Relaxed structures: YSc2AlN4

Biaxial strain was applied to YSc2AlN4 in the (100) plane. Positive strain is tensile. Indices refer to the conventional cell of the ordered crystal (C2/m). On the hexagonal axes of the simpler crystal in which Al and Y aren't told apart, (100) is of the type {0001}. The atoms and the rest of the lattice relaxed, so that the only stress is the imposed one.

YSc2AlN4 (C2/m), -2% biaxial strain in the (100) plane, relaxed in PBE (VASP):
{"group": "C2/m", "cell": {"a": 10.706, "b": 3.135, "c": 5.479, "beta": 99.02}, "sites": [["Al", "2b", 0, 0.5, 0], ["N", "4i", 0.1182, 0, 0.8934], ["N", "4i", 0.1319, 0.5, 0.3635], ["Sc", "4i", 0.2499, 0, 0.2442], ["Y", "2c", 0, 0, 0.5]]}

YSc2AlN4 (C2/m), -1% biaxial strain in the (100) plane, relaxed in PBE (VASP):
{"group": "C2/m", "cell": {"a": 10.663, "b": 3.167, "c": 5.535, "beta": 99.23}, "sites": [["Al", "2b", 0, 0.5, 0], ["N", "4i", 0.1187, 0, 0.8931], ["N", "4i", 0.1314, 0.5, 0.3625], ["Sc", "4i", 0.2489, 0, 0.243], ["Y", "2c", 0, 0, 0.5]]}

YSc2AlN4 (C2/m), +1% biaxial strain in the (100) plane, relaxed in PBE (VASP):
{"group": "C2/m", "cell": {"a": 10.577, "b": 3.231, "c": 5.647, "beta": 99.66}, "sites": [["Al", "2b", 0, 0.5, 0], ["N", "4i", 0.1198, 0, 0.8927], ["N", "4i", 0.13, 0.5, 0.3593], ["Sc", "4i", 0.2468, 0, 0.2399], ["Y", "2c", 0, 0, 0.5]]}

YSc2AlN4 (C2/m), +2% biaxial strain in the (100) plane, relaxed in PBE (VASP):
{"group": "C2/m", "cell": {"a": 10.534, "b": 3.263, "c": 5.703, "beta": 99.85}, "sites": [["Al", "2b", 0, 0.5, 0], ["N", "4i", 0.1204, 0, 0.8923], ["N", "4i", 0.129, 0.5, 0.357], ["Sc", "4i", 0.2457, 0, 0.2379], ["Y", "2c", 0, 0, 0.5]]}

YSc2AlN4 (C2/m), +2% biaxial strain in the (100) plane, other dimensions held, relaxed in PBE (VASP):
{"group": "C2/m", "cell": {"a": 10.626, "b": 3.263, "c": 5.703, "beta": 99.63}, "sites": [["Al", "2b", 0, 0.5, 0], ["N", "4i", 0.1202, 0, 0.8924], ["N", "4i", 0.1293, 0.5, 0.358], ["Sc", "4i", 0.2455, 0, 0.2383], ["Y", "2c", 0, 0, 0.5]]}
